Relaxed structures: Ba2SnGeO6

Biaxial strain was applied to Ba2SnGeO6 in the (001) plane. Positive strain is tensile. The atoms and the rest of the lattice relaxed, so that the only stress is the imposed one.

Ba2SnGeO6 (P4/mmm), unstable to distortion according to a learned potential, relaxed in PBEsol (GPAW):
{"group": "P4/mmm", "cell": {"a": 4.038, "c": 8.009}, "sites": [["Ba", "2h", 0.5, 0.5, 0.2612], ["Ge", "1b", 0, 0, 0.5], ["O", "2e", 0, 0.5, 0.5], ["O", "2f", 0, 0.5, 0], ["O", "2g", 0, 0, 0.2646], ["Sn", "1a", 0, 0, 0]]}

Ba2SnGeO6 (P4/mmm), unstable to distortion according to a learned potential, relaxed in rSCAN (VASP):
{"group": "P4/mmm", "cell": {"a": 4.04, "c": 7.999}, "sites": [["Ba", "2h", 0.5, 0.5, 0.2614], ["Ge", "1b", 0, 0, 0.5], ["O", "2e", 0, 0.5, 0.5], ["O", "2f", 0, 0.5, 0], ["O", "2g", 0, 0, 0.2651], ["Sn", "1a", 0, 0, 0]]}

Ba2SnGeO6 (P4/mmm), -1.2% biaxial strain in the (001) plane, relaxed in PBEsol (GPAW):
{"group": "P4/mmm", "cell": {"a": 3.989, "c": 8.073}, "sites": [["Ba", "2h", 0.5, 0.5, 0.2613], ["Ge", "1b", 0, 0, 0.5], ["O", "2e", 0, 0.5, 0.5], ["O", "2f", 0, 0.5, 0], ["O", "2g", 0, 0, 0.2647], ["Sn", "1a", 0, 0, 0]]}

Ba2SnGeO6 (P4/mmm), -1.2% biaxial strain in the (001) plane, relaxed in rSCAN (VASP):
{"group": "P4/mmm", "cell": {"a": 3.992, "c": 8.068}, "sites": [["Ba", "2h", 0.5, 0.5, 0.2614], ["Ge", "1b", 0, 0, 0.5], ["O", "2e", 0, 0.5, 0.5], ["O", "2f", 0, 0.5, 0], ["O", "2g", 0, 0, 0.2653], ["Sn", "1a", 0, 0, 0]]}

Ba2SnGeO6 (P4/mmm), +1.2% biaxial strain in the (001) plane, relaxed in PBEsol (GPAW):
{"group": "P4/mmm", "cell": {"a": 4.086, "c": 7.949}, "sites": [["Ba", "2h", 0.5, 0.5, 0.2612], ["Ge", "1b", 0, 0, 0.5], ["O", "2e", 0, 0.5, 0.5], ["O", "2f", 0, 0.5, 0], ["O", "2g", 0, 0, 0.2644], ["Sn", "1a", 0, 0, 0]]}

Ba2SnGeO6 (P4/mmm), +1.2% biaxial strain in the (001) plane, relaxed in rSCAN (VASP):
{"group": "P4/mmm", "cell": {"a": 4.089, "c": 7.935}, "sites": [["Ba", "2h", 0.5, 0.5, 0.2613], ["Ge", "1b", 0, 0, 0.5], ["O", "2e", 0, 0.5, 0.5], ["O", "2f", 0, 0.5, 0], ["O", "2g", 0, 0, 0.265], ["Sn", "1a", 0, 0, 0]]}

Ba2SnGeO6 (P4/mmm), +2.4% biaxial strain in the (001) plane, relaxed in PBEsol (GPAW):
{"group": "P4/mmm", "cell": {"a": 4.135, "c": 7.894}, "sites": [["Ba", "2h", 0.5, 0.5, 0.2612], ["Ge", "1b", 0, 0, 0.5], ["O", "2e", 0, 0.5, 0.5], ["O", "2f", 0, 0.5, 0], ["O", "2g", 0, 0, 0.2642], ["Sn", "1a", 0, 0, 0]]}

Ba2SnGeO6 (P4/mmm), +2.4% biaxial strain in the (001) plane, relaxed in rSCAN (VASP):
{"group": "P4/mmm", "cell": {"a": 4.137, "c": 7.876}, "sites": [["Ba", "2h", 0.5, 0.5, 0.2613], ["Ge", "1b", 0, 0, 0.5], ["O", "2e", 0, 0.5, 0.5], ["O", "2f", 0, 0.5, 0], ["O", "2g", 0, 0, 0.2648], ["Sn", "1a", 0, 0, 0]]}

Ba2SnGeO6 (P4/mmm), +2.4% biaxial strain in the (001) plane, other dimensions held, relaxed in PBEsol (GPAW):
{"group": "P4/mmm", "cell": {"a": 4.135, "c": 8.009}, "sites": [["Ba", "2h", 0.5, 0.5, 0.2619], ["Ge", "1b", 0, 0, 0.5], ["O", "2e", 0, 0.5, 0.5], ["O", "2f", 0, 0.5, 0], ["O", "2g", 0, 0, 0.2648], ["Sn", "1a", 0, 0, 0]]}

Ba2SnGeO6 (P4/mmm), +2.4% biaxial strain in the (001) plane, other dimensions held, relaxed in rSCAN (VASP):
{"group": "P4/mmm", "cell": {"a": 4.137, "c": 7.998}, "sites": [["Ba", "2h", 0.5, 0.5, 0.262], ["Ge", "1b", 0, 0, 0.5], ["O", "2e", 0, 0.5, 0.5], ["O", "2f", 0, 0.5, 0], ["O", "2g", 0, 0, 0.2653], ["Sn", "1a", 0, 0, 0]]}
